Relaxed structures: CuInS2

The amount of Zn in CuInS2 was varied, by putting it in place of one In atom in cells of 40 and 16 atoms. In each cell the atoms and the lattice relaxed.

CuInS2 (P-4m2), relaxed in vdW-DF3-opt1 (Quantum ESPRESSO):
{"group": "P-4m2", "cell": {"a": 3.916, "c": 5.465}, "sites": [["Cu", "1a", 0, 0, 0], ["In", "1c", 0.5, 0.5, 0.5], ["S", "2g", 0, 0.5, 0.7818]]}

CuInS2 (P-4m2), relaxed in r2SCAN+SOC (our DFT code):
{"group": "P-4m2", "cell": {"a": 3.931, "c": 5.489}, "sites": [["Cu", "1a", 0, 0, 0], ["In", "1c", 0.5, 0.5, 0.5], ["S", "2g", 0, 0.5, 0.7779]]}

Zn substituting for In in CuInS2 (P-4m2), 10% Zn, relaxed in r2SCAN (our DFT code):
{"group": "I-4", "cell": {"a": 12.365, "c": 10.953}, "sites": [["Cu", "2a", 0, 0, 0], ["Cu", "2b", 0, 0, 0.5], ["Cu", "8g", 0.0979, 0.3012, 0.9963], ["Cu", "8g", 0.1001, 0.3032, 0.5037], ["In", "2c", 0, 0.5, 0.25], ["In", "8g", 0.0987, 0.8008, 0.2491], ["In", "8g", 0.0994, 0.794, 0.7521], ["S", "8g", 0.0468, 0.6416, 0.8826], ["S", "8g", 0.0494, 0.1503, 0.6114], ["S", "8g", 0.0502, 0.6503, 0.3894], ["S", "8g", 0.0524, 0.1501, 0.1104], ["S", "8g", 0.2489, 0.7491, 0.11], ["Zn", "2d", 0, 0.5, 0.75]]}

Zn substituting for In in CuInS2 (P-4m2), 10% Zn, relaxed in PBEsol (our DFT code):
{"group": "I-4", "cell": {"a": 12.27, "c": 10.873}, "sites": [["Cu", "2a", 0, 0, 0], ["Cu", "2b", 0, 0, 0.5], ["Cu", "8g", 0.0981, 0.3012, 0.9964], ["Cu", "8g", 0.1, 0.303, 0.5036], ["In", "2c", 0, 0.5, 0.25], ["In", "8g", 0.0987, 0.8007, 0.2491], ["In", "8g", 0.0995, 0.7942, 0.7522], ["S", "8g", 0.0466, 0.6411, 0.884], ["S", "8g", 0.0493, 0.1504, 0.6094], ["S", "8g", 0.0502, 0.6503, 0.3916], ["S", "8g", 0.0524, 0.1503, 0.1082], ["S", "8g", 0.2489, 0.749, 0.1079], ["Zn", "2d", 0, 0.5, 0.75]]}

Zn substituting for In in CuInS2 (P-4m2), 10% Zn, relaxed in vdW-DF3-opt1 (Quantum ESPRESSO):
{"group": "I-4", "cell": {"a": 12.307, "c": 10.901}, "sites": [["Cu", "2a", 0, 0, 0], ["Cu", "2b", 0, 0, 0.5], ["Cu", "8g", 0.098, 0.3012, 0.9962], ["Cu", "8g", 0.1, 0.3032, 0.5038], ["In", "2c", 0, 0.5, 0.25], ["In", "8g", 0.0987, 0.8008, 0.2491], ["In", "8g", 0.0996, 0.7941, 0.7522], ["S", "8g", 0.0466, 0.6411, 0.8837], ["S", "8g", 0.0493, 0.1504, 0.6097], ["S", "8g", 0.0503, 0.6503, 0.3914], ["S", "8g", 0.0525, 0.1503, 0.1084], ["S", "8g", 0.2488, 0.7489, 0.1081], ["Zn", "2d", 0, 0.5, 0.75]]}

Zn substituting for In in CuInS2 (P-4m2), 10% Zn, relaxed in r2SCAN+SOC (our DFT code):
{"group": "I-4", "cell": {"a": 12.361, "c": 10.954}, "sites": [["Cu", "2a", 0, 0, 0], ["Cu", "2b", 0, 0, 0.5], ["Cu", "8g", 0.0979, 0.3012, 0.9963], ["Cu", "8g", 0.1001, 0.3032, 0.5037], ["In", "2c", 0, 0.5, 0.25], ["In", "8g", 0.0987, 0.8008, 0.2491], ["In", "8g", 0.0994, 0.794, 0.7521], ["S", "8g", 0.0468, 0.6417, 0.8826], ["S", "8g", 0.0494, 0.1503, 0.6115], ["S", "8g", 0.0502, 0.6503, 0.3893], ["S", "8g", 0.0524, 0.1501, 0.1105], ["S", "8g", 0.2489, 0.7491, 0.1101], ["Zn", "2d", 0, 0.5, 0.75]]}

Zn substituting for In in CuInS2 (P-4m2), 10% Zn, relaxed in HSE06 (our DFT code):
{"group": "I-4", "cell": {"a": 12.411, "c": 11.036}, "sites": [["Cu", "2a", 0, 0, 0], ["Cu", "2b", 0, 0, 0.5], ["Cu", "8g", 0.0974, 0.3009, 0.9968], ["Cu", "8g", 0.1006, 0.303, 0.5031], ["In", "2c", 0, 0.5, 0.25], ["In", "8g", 0.0989, 0.8007, 0.2492], ["In", "8g", 0.0991, 0.7942, 0.7522], ["S", "8g", 0.0474, 0.6427, 0.8809], ["S", "8g", 0.0495, 0.1503, 0.6143], ["S", "8g", 0.0501, 0.6503, 0.3862], ["S", "8g", 0.0522, 0.1499, 0.1139], ["S", "8g", 0.2492, 0.7496, 0.1133], ["Zn", "2d", 0, 0.5, 0.75]]}

Zn substituting for In in CuInS2 (P-4m2), 10% Zn, relaxed in LDA (CP2K):
{"group": "I-4", "cell": {"a": 12.162, "c": 10.821}, "sites": [["Cu", "2a", 0, 0, 0], ["Cu", "2b", 0, 0, 0.5], ["Cu", "8g", 0.0982, 0.3012, 0.9961], ["Cu", "8g", 0.1, 0.3031, 0.5038], ["In", "2c", 0, 0.5, 0.25], ["In", "8g", 0.0987, 0.8007, 0.2491], ["In", "8g", 0.0996, 0.7943, 0.7522], ["S", "8g", 0.0465, 0.6408, 0.8839], ["S", "8g", 0.0493, 0.1503, 0.6091], ["S", "8g", 0.0502, 0.6502, 0.3922], ["S", "8g", 0.0523, 0.1504, 0.1076], ["S", "8g", 0.2488, 0.7488, 0.1074], ["Zn", "2d", 0, 0.5, 0.75]]}

Zn substituting for In in CuInS2 (P-4m2), 25% Zn, relaxed in r2SCAN (our DFT code):
{"group": "I-4m2", "cell": {"a": 7.746, "c": 10.94}, "sites": [["Cu", "8g", 0.2455, 0.2455, 0], ["In", "2c", 0, 0.5, 0.25], ["In", "4e", 0, 0, 0.2448], ["S", "8i", 0, 0.2487, 0.3895], ["S", "8i", 0, 0.2615, 0.8834], ["Zn", "2d", 0, 0.5, 0.75]]}

Zn substituting for In in CuInS2 (P-4m2), 25% Zn, relaxed in PBEsol (our DFT code):
{"group": "I-4m2", "cell": {"a": 7.683, "c": 10.866}, "sites": [["Cu", "8g", 0.2459, 0.2459, 0.5], ["In", "2c", 0, 0.5, 0.25], ["In", "4e", 0, 0, 0.2554], ["S", "8i", 0, 0.2485, 0.1085], ["S", "8i", 0, 0.2625, 0.6151], ["Zn", "2d", 0, 0.5, 0.75]]}

Zn substituting for In in CuInS2 (P-4m2), 25% Zn, relaxed in vdW-DF3-opt1 (Quantum ESPRESSO):
{"group": "I-4m2", "cell": {"a": 7.703, "c": 10.896}, "sites": [["Cu", "8g", 0.2456, 0.2456, 0.5], ["In", "2c", 0, 0.5, 0.25], ["In", "4e", 0, 0, 0.2553], ["S", "8i", 0, 0.2485, 0.1087], ["S", "8i", 0, 0.2624, 0.6154], ["Zn", "2d", 0, 0.5, 0.75]]}

Zn substituting for In in CuInS2 (P-4m2), 25% Zn, relaxed in r2SCAN+SOC (our DFT code):
{"group": "I-4m2", "cell": {"a": 7.746, "c": 10.938}, "sites": [["Cu", "8g", 0.2455, 0.2455, 0], ["In", "2c", 0, 0.5, 0.25], ["In", "4e", 0, 0, 0.2448], ["S", "8i", 0, 0.2487, 0.3895], ["S", "8i", 0, 0.2614, 0.8833], ["Zn", "2d", 0, 0.5, 0.75]]}

Zn substituting for In in CuInS2 (P-4m2), 25% Zn, relaxed in LDA (CP2K):
{"group": "I-4m2", "cell": {"a": 7.62, "c": 10.798}, "sites": [["Cu", "8g", 0.2459, 0.2459, 0.5], ["In", "2c", 0, 0.5, 0.25], ["In", "4e", 0, 0, 0.2554], ["S", "8i", 0, 0.2484, 0.108], ["S", "8i", 0, 0.2629, 0.6149], ["Zn", "2d", 0, 0.5, 0.75]]}
